Relaxed structures: Cd3Mg3S5Te

Shear strain was applied to Cd3Mg3S5Te between [0001] and [1-100]. The strain is the decrease of the right angle between them, in hundredths of a radian. Indices refer to the conventional cell of the ordered crystal (P3m1). Only the atoms relaxed in the strained cells.

Cd3Mg3S5Te (P3m1), +2.25% shear strain between [0001] and [1-100], relaxed in PBEsol (VASP):
{"group": "Cm", "cell": {"a": 7.179, "b": 4.145, "c": 20.199, "beta": 91.29}, "sites": [["Cd", "2a", 0.0064, 0, 0.4853], ["Cd", "2a", 0.3291, 0, 0.6886], ["Cd", "2a", 0.337, 0, 0.3189], ["Mg", "2a", 0.0002, 0, 0.0031], ["Mg", "2a", 0.1644, 0.5, 0.8464], ["Mg", "2a", 0.1696, 0.5, 0.157], ["S", "2a", 0.0012, 0, 0.1237], ["S", "2a", 0.1652, 0.5, 0.9678], ["S", "2a", 0.1681, 0.5, 0.2782], ["S", "2a", 0.3296, 0, 0.8128], ["S", "2a", 0.337, 0, 0.4443], ["Te", "2a", 0.4922, 0.5, 0.6239]]}

Cd3Mg3S5Te (P3m1), +4.5% shear strain between [0001] and [1-100], relaxed in PBEsol (VASP):
{"group": "Cm", "cell": {"a": 7.18, "b": 4.145, "c": 20.203, "beta": 92.58}, "sites": [["Cd", "2a", 0.0165, 0, 0.4856], ["Cd", "2a", 0.3211, 0, 0.6884], ["Cd", "2a", 0.3439, 0, 0.3191], ["Mg", "2a", 0.1598, 0.5, 0.8463], ["Mg", "2a", 0.173, 0.5, 0.1572], ["Mg", "2a", 0.4991, 0.5, 0.0031], ["S", "2a", 0.0029, 0, 0.1237], ["S", "2a", 0.1623, 0.5, 0.9677], ["S", "2a", 0.1726, 0.5, 0.2784], ["S", "2a", 0.3234, 0, 0.8126], ["S", "2a", 0.3443, 0, 0.4445], ["Te", "2a", 0.481, 0.5, 0.6235]]}

Cd3Mg3S5Te (P3m1), +6.75% shear strain between [0001] and [1-100], relaxed in PBEsol (VASP):
{"group": "Cm", "cell": {"a": 7.183, "b": 4.145, "c": 20.209, "beta": 93.87}, "sites": [["Cd", "2a", 0.0221, 0, 0.4859], ["Cd", "2a", 0.3164, 0, 0.6882], ["Cd", "2a", 0.3477, 0, 0.3193], ["Mg", "2a", 0.1575, 0.5, 0.8462], ["Mg", "2a", 0.1765, 0.5, 0.1573], ["Mg", "2a", 0.4999, 0.5, 0.0031], ["S", "2a", 0.0047, 0, 0.1238], ["S", "2a", 0.1614, 0.5, 0.9677], ["S", "2a", 0.1742, 0.5, 0.2784], ["S", "2a", 0.3196, 0, 0.8125], ["S", "2a", 0.3474, 0, 0.4447], ["Te", "2a", 0.4727, 0.5, 0.6229]]}
